Crystal record: Hf4NbMoC6 (Amm2)

Hf4NbMoC6 was derived from Hf4NbMoN6 (Amm2; itself made from HfN by substitution) by replacing N by C.

The geometry is from r2SCAN (our DFT code, 500 eV cutoff) under symmetry constraints. Single-point runs followed with the hybrid HISS+SOC (our DFT code). Values from the hybrid HSE06 (our DFT code) and PBEsol (our DFT code) follow a separate relaxation.

Computing times, on virtual CPUs of a shared AMD EPYC server
Method | k-points | One run
r2SCAN (our DFT code) | 6×7×7 | 2.3 min on 1 CPU
r2SCAN (VASP) | 6×7×7 | not given
PBEsol (our DFT code) | 6×7×7 | 84 s on 1 CPU
mBEEF (VASP) | 6×7×7 | not given
r2SCAN+SOC (our DFT code) | 6×7×7 | 2.9 min on 2 CPUs
HISS+SOC (our DFT code) | 6×7×7 | 7.5 min on 16 CPUs
HSE06 (our DFT code) | 6×7×7 | 4.7 min on 8 CPUs
One run is the wall time to compute the 12-atom cell from scratch, at fixed geometry with those k-points, plus any analysis of its bands, orbitals and charges, which differs between methods.

The formation energy's elemental references include diamond-cubic C. HSE06 tends to make a metal's bands too wide and its moments too large, so a GGA is often nearer to measurement. HISS+SOC tends to make a metal's bands too wide and its moments too large, so a GGA is often nearer to measurement. HISS is a doubly range-separated hybrid on PBE, with exact exchange only at middle range. The density of states is a broadened average over interpolated bands, and can be 20% or more from the value at the Fermi level itself.

The crystal is orthorhombic (Amm2). Its primitive cell in POSCAR format:
Hf4NbMoC6
1.0
5.3106 0 0
0 4.807 2.7778
0 -4.807 2.7778
C Nb Mo Hf
6 1 1 4
Direct
0.7525 0.0033 0.0033
0.2475 0.0033 0.0033
0.7526 0.3399 0.6567
0.2474 0.3399 0.6567
0.7526 0.6567 0.3399
0.2474 0.6567 0.3399
0.5 0.6731 0.6731
0 0.3283 0.3283
0.5 0.3336 0.9968
0 0.6665 0.002
0 0.002 0.6665
0.5 0.9968 0.3336

Method | Formation energy (eV/atom) | Volume per atom (Å³) | Density of states within 0.4 eV of E_F (states/eV per atom)
r2SCAN | −0.666 | 11.82 | 0.41
HSE06 | −0.586 | 11.72 | 0.35
PBEsol | −0.605 | 11.58 | 0.42
HISS+SOC | n/a | n/a | 0.35

It has no band gap in r2SCAN. It has none in HISS+SOC or HSE06 either.

At 0 K, the machine-learned potential PET-MAD-S 1.6 finds no imaginary vibration in a supercell of 24 atoms.